Relaxed structures from a DFT study of Ir on Zr's site in ZrSiO4 (I41/amd)

They can include metastable forms and reference structures, such as a clean host or a free molecule. Learned potentials proposed many of the starting structures, and made any amorphous part.

A periodic cell (IrO168Si42Zr41, charge -3), relaxed in r2SCAN:
252
Lattice="-13.2452 0 5.988 -6.6226 -13.2452 0 3.3113 3.3113 14.9701" pbc="T T T"
O -4.564 -8.409 0.293
Si -3.305 -4.97 0.751
O -6.624 -10.389 1.136
O -6.622 -12.832 1.255
O -9.915 -12.814 1.812
O -3.319 -6.188 1.821
O -3.305 -3.749 1.826
Si -6.624 -11.558 2.247
Si -6.621 -4.944 2.239
Zr -3.312 -1.655 2.249
O -1.224 -1.664 2.683
O -5.394 -1.618 2.687
O -7.951 -8.287 2.845
O -5.308 -8.286 2.844
O -12.028 -11.597 3.318
O -7.841 -11.547 3.333
O -5.408 -11.547 3.334
O -7.837 -4.945 3.334
O -5.405 -4.946 3.335
Zr -9.934 -11.577 3.742
Si -6.629 -8.267 3.731
Zr -9.926 -4.981 3.744
Zr -3.319 -4.976 3.747
Si -6.622 -1.643 3.745
O -10.005 -9.51 4.196
O -9.996 -7.041 4.193
O -3.266 -7.036 4.198
O -9.935 -2.888 4.173
O -3.312 -2.871 4.172
O -3.305 -0.428 4.171
O -13.246 -9.483 4.808
O -13.245 -7.044 4.812
O -6.63 -7.046 4.837
O -6.619 -2.861 4.819
O -6.63 -0.426 4.824
O 0 -0.421 4.813
O -6.631 -9.482 4.852
Zr -13.26 -11.575 5.232
Zr -6.624 -11.553 5.245
Si -9.969 -8.274 5.242
Zr -6.618 -4.974 5.233
Zr -13.244 -4.94 5.237
Si -9.924 -1.67 5.246
Si -3.308 -1.649 5.24
O -17.78 -11.562 5.659
O -15.34 -11.59 5.671
O -11.167 -11.599 5.671
O -8.723 -11.59 5.672
O -8.715 -4.961 5.674
O -4.524 -4.953 5.671
O -11.158 -4.947 5.674
O -2.082 -4.941 5.671
O -15.368 -8.283 6.289
O -11.18 -8.272 6.331
O -8.744 -8.273 6.31
O -4.529 -8.269 6.315
O -11.14 -1.663 6.321
O -8.708 -1.669 6.321
O -4.528 -1.645 6.312
O -2.087 -1.645 6.312
Si -16.564 -11.582 6.736
Si -9.945 -11.588 6.738
Zr -13.289 -8.263 6.737
Zr -6.627 -8.268 6.719
Si -9.936 -4.958 6.741
Si -3.304 -4.955 6.742
Zr -6.619 -1.651 6.737
Zr -13.246 -1.61 6.736
O -13.256 -10.364 7.161
O -6.641 -10.367 7.174
O -13.244 -6.173 7.165
O -6.622 -6.176 7.161
O -13.242 -3.731 7.161
O -6.625 -3.737 7.162
O -6.627 0.441 7.166
O 0.01 0.441 7.164
O -16.541 -10.385 7.832
O -9.945 -10.369 7.809
O -9.946 -6.177 7.813
O -3.302 -6.172 7.807
O -9.928 -3.742 7.819
O -3.306 -3.729 7.805
O -9.949 0.434 7.802
O -3.321 0.439 7.812
Si -13.251 -11.582 8.234
Zr -16.657 -8.286 8.232
Zr -9.953 -8.273 8.226
Si -6.62 -4.959 8.231
Si -13.243 -4.949 8.232
Zr -3.309 -1.651 8.243
Zr -9.937 -1.647 8.239
Si -0.003 1.657 8.24
Zr -3.316 -8.266 8.281
O -14.489 -8.27 8.643
O -7.867 -8.252 8.641
O -5.43 -8.295 8.642
O -12.045 -8.273 8.664
O -12.018 -1.663 8.674
O -7.844 -1.645 8.661
O -5.407 -1.648 8.659
O -1.212 -1.646 8.658
O -14.466 -11.596 9.311
O -12.029 -11.579 9.305
O -12.023 -4.953 9.309
O -7.84 -4.966 9.302
O -5.398 -4.952 9.293
O -14.461 -4.949 9.307
O -1.231 1.628 9.299
O 1.214 1.669 9.316
Zr -16.565 -11.567 9.738
Si -13.279 -8.272 9.722
Si -6.647 -8.291 9.713
Zr -9.923 -4.962 9.738
Si -13.245 -1.644 9.734
Si -6.625 -1.649 9.734
Si 0.007 -1.649 9.732
Zr -3.312 1.655 9.737
Zr -3.302 -4.948 9.752
O -3.312 -7.05 10.109
O -3.306 -2.842 10.13
O -16.504 -9.504 10.189
O -9.943 -9.496 10.152
O -9.941 -7.054 10.155
O -9.926 -2.866 10.164
O -9.93 -0.425 10.158
O -3.318 -0.426 10.16
O -13.263 -9.492 10.799
O -6.733 -9.527 10.759
O -13.26 -7.051 10.797
O -6.6 -7.075 10.786
O -13.241 -2.863 10.811
O -6.638 -2.868 10.801
O -6.621 -0.427 10.801
O 0.006 -0.43 10.802
Zr -13.251 -11.586 11.232
Si -16.547 -8.268 11.241
Si -9.936 -8.277 11.225
Zr -13.244 -4.96 11.226
Zr -6.579 -4.97 11.221
Si -3.309 -1.652 11.238
Si -9.926 -1.642 11.233
Zr -0.002 1.657 11.232
Si -3.314 -8.168 11.339
O -8.705 -4.958 11.648
O -4.532 -4.867 11.623
O -2.078 -4.879 11.624
O -2.102 1.637 11.649
O -17.776 -11.582 11.663
O -15.337 -11.591 11.662
O -11.145 -4.957 11.656
O -4.536 1.651 11.657
O 2.091 1.688 11.67
O -4.637 -8.653 12.208
O -15.33 -8.268 12.319
O -11.159 -8.274 12.29
O -8.719 -8.275 12.296
O -11.15 -1.642 12.299
O -8.709 -1.641 12.305
O -4.541 -1.649 12.287
O -2.077 -1.647 12.286
O -3.322 -6.811 12.603
Si -16.558 -11.581 12.735
Zr -13.254 -8.274 12.725
Zr -6.588 -8.313 12.699
Si -3.307 -5.148 12.739
Si -9.918 -4.953 12.727
Zr -6.606 -1.665 12.731
Zr -0.009 -1.671 12.729
Zr -13.24 -1.642 12.724
Si -3.314 1.634 12.733
O -13.233 -6.175 13.14
O -6.601 -6.202 13.102
O -13.226 -3.737 13.149
O -6.643 0.438 13.146
O -13.237 -10.371 13.152
O -6.677 -10.394 13.152
O -6.61 -3.758 13.152
O 0.011 0.424 13.15
O -3.306 -3.724 13.692
O -16.555 -10.359 13.8
O -9.936 -10.371 13.785
O -9.918 -6.177 13.794
O -9.924 -3.732 13.797
O -9.936 0.449 13.806
O -3.311 0.424 13.808
Zr -9.918 -8.274 14.212
Zr -3.311 -8.137 14.214
Si -13.225 -4.96 14.219
Si -6.588 -5.004 14.204
Zr -9.928 -1.626 14.232
Si -0.009 1.639 14.226
Si -6.628 1.653 14.224
Zr -3.307 -1.729 14.281
O -14.439 -8.294 14.636
O -12.007 -8.255 14.629
O -7.837 -8.282 14.647
O -5.398 -8.255 14.638
O -12.022 -1.645 14.644
O -5.421 -1.627 14.633
O -1.195 -1.631 14.635
O -7.848 -1.658 14.656
Ir -3.311 -5.289 15.065
O -5.37 -5.1 15.262
O -14.451 -4.955 15.278
O -12.006 -4.969 15.289
O -7.813 -4.971 15.272
O -5.405 1.635 15.287
O -1.221 1.644 15.304
O 1.21 1.648 15.298
O -7.845 1.666 15.301
Si -13.223 -8.291 15.708
Si -6.614 -8.275 15.715
Zr -9.9 -4.954 15.726
Si -6.621 -1.656 15.721
Zr -3.317 1.654 15.713
Zr -9.937 1.751 15.746
O -9.933 -9.488 16.136
O -16.555 -9.427 16.124
O -9.925 -7.051 16.142
O -9.933 -2.849 16.145
O -3.311 -2.776 16.102
O -9.935 -0.402 16.15
O -3.305 -0.354 16.198
O -13.142 -9.526 16.753
O -13.261 -7.073 16.776
O -6.641 -7.077 16.809
O -13.224 -2.87 16.785
O -6.609 -2.876 16.788
O -6.626 -0.436 16.794
Si -9.935 -8.272 17.213
Zr -13.267 -4.97 17.207
Zr -6.533 -4.979 17.208
Si -9.934 -1.623 17.216
Zr -6.621 1.656 17.219
O -11.148 -4.954 17.634
O -8.703 -4.952 17.626
O -4.531 1.672 17.647
O -8.713 1.687 17.658
O -15.234 -8.642 18.2
O -11.151 -8.27 18.287
O -11.153 -1.64 18.291
O -8.713 -1.637 18.289
Zr -13.28 -8.311 18.691
Si -9.922 -4.95 18.701
Si -9.934 1.717 18.739
O -13.262 -6.203 19.092
O -13.254 -3.76 19.138
O -6.576 2.855 19.145
O -9.934 0.459 19.779
O -9.931 2.893 19.859
Si -13.28 -5.003 20.191
O -12.012 -1.661 20.644

A periodic cell (IrO168Si42Zr41, atomic moments summing to 0.9 μB), relaxed in r2SCAN:
252
Lattice="-13.2452 0 5.988 -6.6226 -13.2452 0 3.3113 3.3113 14.9701" pbc="T T T"
O -4.632 -8.278 0.353
Si -3.316 -4.971 0.747
O -6.618 -12.732 1.176
O -6.62 -10.269 1.208
Ir -6.623 -8.278 1.216
O -9.926 -12.805 1.827
O -3.321 -6.191 1.824
O -3.312 -3.753 1.824
Zr -3.308 -1.656 2.242
Si -6.621 -11.54 2.266
Si -6.62 -5.017 2.266
O -5.399 -1.675 2.668
O -1.216 -1.635 2.667
O -7.866 -8.281 2.781
O -5.379 -8.279 2.78
O -12.025 -11.589 3.316
O -7.841 -11.551 3.333
O -7.839 -5.007 3.335
O -5.399 -5.005 3.334
Zr -9.938 -11.588 3.745
Zr -9.936 -4.966 3.748
Zr -3.302 -4.966 3.745
Si -6.619 -1.661 3.739
Si -6.622 -8.279 3.868
O -9.941 -9.493 4.171
O -9.942 -7.061 4.17
O -3.302 -7.062 4.167
O -9.93 -2.878 4.171
O -3.305 -2.875 4.165
O -3.311 -0.434 4.166
O -13.258 -9.492 4.815
O -13.258 -7.059 4.815
O -6.618 -2.877 4.816
O -6.619 -0.438 4.808
O 0.003 -0.433 4.815
O -6.624 -9.511 4.879
O -6.624 -7.046 4.877
Zr -13.251 -11.589 5.234
Si -9.943 -8.277 5.249
Zr -13.25 -4.952 5.241
Si -9.929 -1.653 5.239
Si -3.307 -1.655 5.238
Zr -6.621 -11.609 5.266
Zr -6.62 -4.947 5.264
O -17.778 -11.583 5.661
O -15.337 -11.585 5.666
O -11.157 -11.582 5.661
O -8.715 -11.588 5.667
O -11.155 -4.967 5.666
O -8.715 -4.964 5.671
O -4.525 -4.964 5.667
O -2.085 -4.968 5.66
O -15.408 -8.276 6.308
O -11.167 -8.275 6.316
O -8.717 -8.276 6.317
O -4.531 -8.28 6.314
O -8.709 -1.653 6.312
O -4.529 -1.656 6.307
O -2.085 -1.654 6.306
O -11.147 -1.647 6.313
Si -16.562 -11.585 6.734
Si -9.938 -11.584 6.736
Zr -13.26 -8.27 6.719
Si -9.937 -4.965 6.741
Si -3.302 -4.967 6.738
Zr -13.24 -1.615 6.734
Zr -6.619 -1.644 6.739
Zr -6.621 -8.278 6.795
O -13.252 -10.359 7.155
O -6.623 -10.379 7.184
O -13.251 -6.179 7.157
O -6.624 -6.177 7.179
O -13.243 -3.728 7.16
O -6.625 -3.739 7.162
O -6.622 0.446 7.154
O 0.004 0.429 7.167
O -16.568 -10.363 7.809
O -9.933 -10.364 7.807
O -9.933 -6.185 7.813
O -3.306 -6.192 7.803
O -9.935 -3.743 7.81
O -3.302 -3.743 7.802
O -9.936 0.444 7.812
O -3.314 0.439 7.8
Si -13.246 -11.579 8.228
Zr -16.51 -8.278 8.226
Zr -9.941 -8.275 8.238
Zr -3.298 -8.281 8.236
Si -13.241 -4.953 8.227
Si -6.623 -4.953 8.244
Zr -9.93 -1.652 8.232
Zr -3.306 -1.654 8.231
Si 0.003 1.643 8.248
O -14.456 -8.275 8.645
O -12.027 -8.274 8.648
O -7.839 -8.275 8.671
O -5.406 -8.28 8.67
O -7.841 -1.65 8.654
O -1.208 -1.658 8.653
O -12.024 -1.632 8.654
O -5.405 -1.65 8.653
O -18.646 -11.55 9.323
O -14.466 -11.577 9.299
O -12.027 -11.58 9.3
O -14.462 -4.966 9.3
O -12.022 -4.963 9.303
O -7.843 -4.955 9.31
O -5.398 -4.956 9.301
O -1.22 1.644 9.313
O 1.225 1.643 9.313
Zr -16.549 -11.59 9.733
Zr -9.933 -11.587 9.73
Si -13.237 -8.277 9.727
Zr -9.925 -4.965 9.737
Zr -3.303 -4.967 9.73
Si -6.622 -1.65 9.73
Si 0.01 -1.659 9.73
Si -13.241 -1.65 9.727
Si -6.622 -8.281 9.751
O -3.306 -7.075 10.146
O -3.306 -2.861 10.144
O -3.31 -0.427 10.127
O -16.55 -9.495 10.154
O -9.932 -9.495 10.154
O -9.931 -7.058 10.157
O -9.933 -2.871 10.152
O -9.931 -0.434 10.156
O -13.245 -9.497 10.796
O -6.633 -9.507 10.808
O -13.244 -7.057 10.794
O -6.622 -7.059 10.814
O -13.241 -2.873 10.794
O -6.622 -2.867 10.804
O -6.634 -0.426 10.794
O 0.018 -0.437 10.799
Si -16.551 -8.279 11.233
Si -9.926 -8.278 11.231
Si -3.307 -8.3 11.213
Zr -13.234 -4.969 11.22
Zr -6.594 -4.962 11.234
Si -9.927 -1.656 11.229
Si -3.307 -1.637 11.212
Zr 0.004 1.649 11.237
Zr -6.617 1.654 11.226
O -15.334 -11.59 11.648
O -4.52 -4.967 11.607
O -2.09 -4.968 11.603
O -17.774 -11.597 11.656
O -11.14 -4.967 11.654
O -8.697 -4.967 11.655
O -4.528 1.649 11.651
O -2.091 1.647 11.654
O 2.099 1.66 11.655
O -15.331 -8.28 12.301
O -11.147 -8.281 12.3
O -8.707 -8.281 12.304
O -4.537 -8.345 12.269
O -11.148 -1.658 12.299
O -8.708 -1.659 12.301
O -4.539 -1.592 12.266
O -2.076 -1.592 12.266
Zr -13.235 -8.281 12.722
Zr -6.61 -8.276 12.733
Si -9.915 -4.972 12.724
Si -3.304 -4.968 12.714
Zr -13.238 -1.665 12.727
Zr -6.611 -1.659 12.724
Zr -0.004 -1.663 12.722
Si -3.309 1.64 12.73
Si -9.927 1.65 12.725
O -13.239 -10.373 13.149
O -13.233 -6.189 13.137
O -13.233 -3.752 13.137
O -6.625 0.434 13.145
O -6.624 -10.373 13.156
O -6.564 -6.185 13.16
O -6.565 -3.749 13.157
O 0.011 0.432 13.154
O -3.304 -6.293 13.603
O -3.305 -3.644 13.603
O -16.553 -10.374 13.791
O -9.93 -10.383 13.802
O -9.914 -6.189 13.801
O -9.915 -3.755 13.802
O -9.925 0.43 13.796
O -3.308 0.426 13.807
Zr -9.923 -8.294 14.222
Zr -3.306 -8.215 14.179
Si -13.23 -4.972 14.212
Si -6.515 -4.967 14.237
Zr -9.921 -1.66 14.223
Zr -3.307 -1.72 14.179
Si -6.618 1.65 14.22
Si 0.004 1.652 14.225
O -14.451 -8.282 14.64
O -12.015 -8.278 14.641
O -12.016 -1.664 14.643
O -5.392 -1.666 14.646
O -1.222 -1.666 14.645
O -7.833 -8.277 14.654
O -5.392 -8.269 14.651
O -7.832 -1.662 14.651
O -14.451 -4.969 15.277
O -12.009 -4.971 15.281
O -7.769 -4.969 15.296
O -5.299 -4.966 15.327
O -7.836 1.649 15.294
O -5.399 1.641 15.293
O -1.214 1.645 15.3
O 1.223 1.66 15.3
Si -13.233 -8.283 15.716
Si -6.61 -8.275 15.721
Zr -9.927 -4.976 15.706
Si -6.609 -1.662 15.719
Zr -9.929 1.649 15.718
Zr -3.31 1.614 15.714
O -16.55 -9.511 16.116
O -9.929 -9.517 16.144
O -9.923 -7.067 16.14
O -9.922 -2.887 16.144
O -3.307 -0.514 16.146
O -9.928 -0.446 16.144
O -3.309 -2.977 16.179
O -13.223 -9.507 16.782
O -13.235 -7.065 16.789
O -6.608 -7.054 16.797
O -13.236 -2.878 16.789
O -6.606 -2.882 16.796
O -6.613 -0.445 16.798
Si -9.933 -8.291 17.21
Zr -13.262 -4.97 17.209
Zr -6.672 -4.967 17.213
Si -9.932 -1.665 17.216
Zr -6.619 1.655 17.212
O -11.165 -4.97 17.634
O -8.728 -4.97 17.635
O -4.524 1.631 17.636
O -8.709 1.655 17.642
O -15.32 -8.346 18.254
O -11.15 -8.281 18.287
O -11.149 -1.661 18.291
O -8.712 -1.662 18.29
Zr -13.249 -8.276 18.708
Si -9.957 -4.965 18.708
Si -9.928 1.669 18.719
O -13.294 -6.186 19.141
O -13.296 -3.751 19.14
O -6.609 2.873 19.133
O -9.929 0.445 19.79
O -9.928 2.881 19.799
Si -13.351 -4.968 20.218
O -12.026 -1.66 20.638

A periodic cell (IrO168Si42Zr41, charge +2, atomic moments summing to 0.9 μB), relaxed in r2SCAN:
252
Lattice="-13.2452 0 5.988 -6.6226 -13.2452 0 3.3113 3.3113 14.9701" pbc="T T T"
O -4.686 -8.29 0.396
Si -3.316 -4.972 0.744
O -6.621 -10.375 1.137
O -6.62 -12.776 1.161
O -9.932 -12.799 1.828
O -3.33 -6.206 1.811
O -3.308 -3.76 1.828
Si -6.622 -5.099 2.216
Zr -3.31 -1.659 2.243
Si -6.62 -11.608 2.275
O -7.789 -8.303 2.627
O -5.465 -8.302 2.625
O -5.405 -1.678 2.662
O -1.214 -1.652 2.671
O -12.025 -11.581 3.321
O -7.846 -11.573 3.316
O -7.839 -5.071 3.291
O -5.403 -5.072 3.29
Zr -9.941 -11.602 3.749
Zr -9.931 -4.958 3.74
Zr -3.31 -4.96 3.742
Si -6.622 -1.671 3.738
Si -6.626 -8.301 3.802
O -9.912 -9.487 4.164
O -9.914 -7.073 4.16
O -3.337 -7.074 4.16
O -9.924 -2.875 4.169
O -3.316 -2.876 4.162
O -3.312 -0.438 4.166
O -13.28 -9.5 4.821
O -6.626 -9.525 4.821
O -13.278 -7.073 4.822
O -6.625 -7.075 4.819
O -6.623 -2.898 4.8
O -6.621 -0.449 4.81
O 0.003 -0.436 4.814
Zr -13.252 -11.602 5.244
Zr -13.25 -4.973 5.238
Zr -6.619 -4.965 5.235
Si -9.933 -1.654 5.241
Si -3.31 -1.659 5.241
Zr -6.62 -11.618 5.269
Si -9.928 -8.279 5.256
O -17.799 -11.576 5.678
O -15.353 -11.586 5.664
O -11.155 -11.573 5.659
O -8.716 -11.583 5.658
O -11.15 -4.979 5.66
O -8.71 -4.969 5.653
O -4.531 -4.963 5.654
O -2.094 -4.97 5.658
O -15.468 -8.275 6.333
O -11.163 -8.278 6.305
O -8.708 -8.278 6.322
O -4.545 -8.282 6.319
O -11.155 -1.652 6.312
O -8.712 -1.653 6.312
O -4.532 -1.658 6.309
O -2.088 -1.656 6.309
Si -16.568 -11.583 6.744
Si -9.935 -11.579 6.735
Zr -13.245 -8.283 6.721
Si -9.929 -4.97 6.733
Si -3.312 -4.963 6.734
Zr -6.619 -1.661 6.744
Zr -6.621 -8.284 6.782
Zr -13.24 -1.678 6.751
O -13.259 -10.364 7.157
O -6.623 -10.378 7.168
O -13.253 -6.199 7.16
O -6.62 -6.187 7.159
O -13.242 -3.758 7.165
O -6.622 -3.751 7.153
O -6.626 0.441 7.157
O 0.003 0.431 7.169
O -16.587 -10.351 7.808
O -9.931 -10.359 7.808
O -9.925 -6.189 7.807
O -3.316 -6.186 7.803
O -9.933 -3.748 7.804
O -3.311 -3.746 7.812
O -9.937 0.445 7.817
O -3.312 0.441 7.792
Si -13.248 -11.585 8.232
Zr -3.304 -8.276 8.24
Si -13.244 -4.981 8.237
Si -6.621 -4.965 8.232
Zr -9.927 -1.659 8.235
Zr -3.308 -1.65 8.233
Si 0.003 1.65 8.246
Zr -16.484 -8.276 8.279
Zr -9.929 -8.274 8.25
O -12.023 -8.278 8.645
O -14.449 -8.282 8.654
O -7.834 -8.279 8.673
O -5.403 -8.276 8.671
O -12.026 -1.651 8.656
O -7.841 -1.665 8.657
O -5.404 -1.658 8.657
O -1.214 -1.662 8.659
O -18.643 -11.572 9.308
O -14.473 -11.572 9.3
O -12.028 -11.583 9.302
O -14.469 -4.985 9.303
O -12.023 -4.974 9.308
O -7.838 -4.965 9.307
O -5.402 -4.964 9.308
O -1.218 1.658 9.312
O 1.226 1.659 9.312
Zr -16.545 -11.603 9.743
Zr -9.933 -11.582 9.724
Si -13.223 -8.279 9.735
Zr -9.926 -4.964 9.731
Zr -3.314 -4.967 9.724
Si -13.242 -1.662 9.735
Si -6.622 -1.654 9.733
Si 0.005 -1.66 9.733
Si -6.617 -8.276 9.752
O -3.309 -7.058 10.131
O -3.309 -0.422 10.103
O -16.586 -9.488 10.151
O -9.934 -9.487 10.159
O -9.93 -7.051 10.159
O -9.93 -2.875 10.154
O -3.31 -2.874 10.191
O -9.933 -0.438 10.16
O -13.24 -9.497 10.802
O -6.606 -9.493 10.823
O -13.24 -7.058 10.8
O -6.625 -7.054 10.821
O -13.242 -2.881 10.805
O -6.61 -2.871 10.813
O -6.652 -0.423 10.79
O 0.031 -0.431 10.794
Zr -13.24 -11.587 11.229
Si -16.566 -8.28 11.245
Si -9.931 -8.268 11.234
Si -3.31 -8.254 11.222
Zr -13.239 -4.972 11.232
Zr -6.606 -4.963 11.225
Si -9.929 -1.66 11.233
Si -3.31 -1.607 11.213
Zr 0.002 1.654 11.227
O -17.775 -11.59 11.659
O -15.34 -11.574 11.652
O -11.137 -4.965 11.659
O -8.684 -4.962 11.667
O -4.527 -5.041 11.655
O -2.101 -5.043 11.657
O -4.527 1.668 11.651
O -2.087 1.672 11.655
O 2.095 1.656 11.658
O -15.339 -8.278 12.299
O -11.15 -8.266 12.308
O -8.71 -8.266 12.306
O -4.512 -8.221 12.325
O -11.15 -1.66 12.304
O -8.708 -1.662 12.303
O -4.55 -1.506 12.254
O -2.07 -1.508 12.254
Si -16.553 -11.584 12.734
Zr -13.242 -8.278 12.727
Zr -6.632 -8.277 12.731
Si -9.913 -4.964 12.725
Si -3.315 -4.838 12.714
Zr -13.242 -1.669 12.736
Zr -6.61 -1.637 12.722
Zr -0.012 -1.639 12.721
Si -3.308 1.685 12.724
O -13.243 -6.189 13.149
O -13.243 -3.753 13.147
O -6.633 0.447 13.147
O 0.014 0.447 13.149
O -13.241 -10.363 13.154
O -6.608 -10.357 13.164
O -6.546 -6.19 13.182
O -6.516 -3.742 13.175
O -3.313 -3.487 13.505
O -16.556 -10.365 13.808
O -9.928 -10.348 13.803
O -9.905 -6.176 13.811
O -9.907 -3.753 13.81
O -9.927 0.439 13.802
O -3.309 0.484 13.819
O -3.315 -5.935 13.997
Zr -9.931 -8.276 14.228
Zr -3.31 -8.328 14.186
Si -13.244 -4.97 14.221
Si -6.511 -4.965 14.226
Zr -9.927 -1.652 14.222
Zr -3.311 -1.608 14.164
Si -6.623 1.662 14.224
Si 0.008 1.661 14.227
O -14.461 -8.274 14.648
O -12.019 -1.674 14.649
O -7.838 -1.663 14.648
O -5.398 -1.643 14.642
O -1.221 -1.644 14.641
O -12.021 -8.272 14.654
O -7.826 -8.265 14.651
O -5.377 -8.26 14.665
O -14.46 -4.968 15.3
O -12.02 -4.969 15.292
O -7.715 -4.96 15.319
O -7.839 1.657 15.302
O -5.402 1.652 15.299
O -1.213 1.652 15.3
O 1.227 1.66 15.302
O -5.253 -4.978 15.367
Si -13.243 -8.275 15.723
Si -6.612 -8.268 15.726
Zr -9.946 -4.967 15.697
Si -6.615 -1.66 15.714
Zr -3.31 1.638 15.726
Zr -9.934 1.656 15.726
Ir -3.315 -5.107 15.902
O -9.93 -9.505 16.148
O -9.924 -7.055 16.149
O -3.312 -3.034 16.054
O -9.925 -2.89 16.148
O -3.31 -0.548 16.139
O -9.93 -0.443 16.147
O -16.552 -9.494 16.168
O -13.254 -9.493 16.8
O -13.238 -7.059 16.803
O -6.597 -7.039 16.795
O -13.253 -2.877 16.802
O -6.603 -2.895 16.782
O -6.622 -0.45 16.8
Si -9.932 -8.281 17.216
Zr -13.274 -4.967 17.215
Si -9.934 -1.666 17.217
Zr -6.624 1.654 17.211
Zr -6.706 -4.962 17.26
O -11.189 -4.97 17.642
O -8.748 -4.974 17.644
O -8.709 1.647 17.649
O -4.529 1.635 17.633
O -11.152 -8.279 18.292
O -15.352 -8.223 18.311
O -11.152 -1.666 18.292
O -8.711 -1.677 18.29
Zr -13.238 -8.282 18.714
Si -9.98 -4.975 18.715
Si -9.931 1.644 18.713
O -6.631 2.879 19.14
O -13.324 -6.194 19.168
O -13.353 -3.746 19.162
O -9.932 0.435 19.796
O -9.931 2.874 19.785
Si -13.364 -4.968 20.214
O -12.027 -1.663 20.635
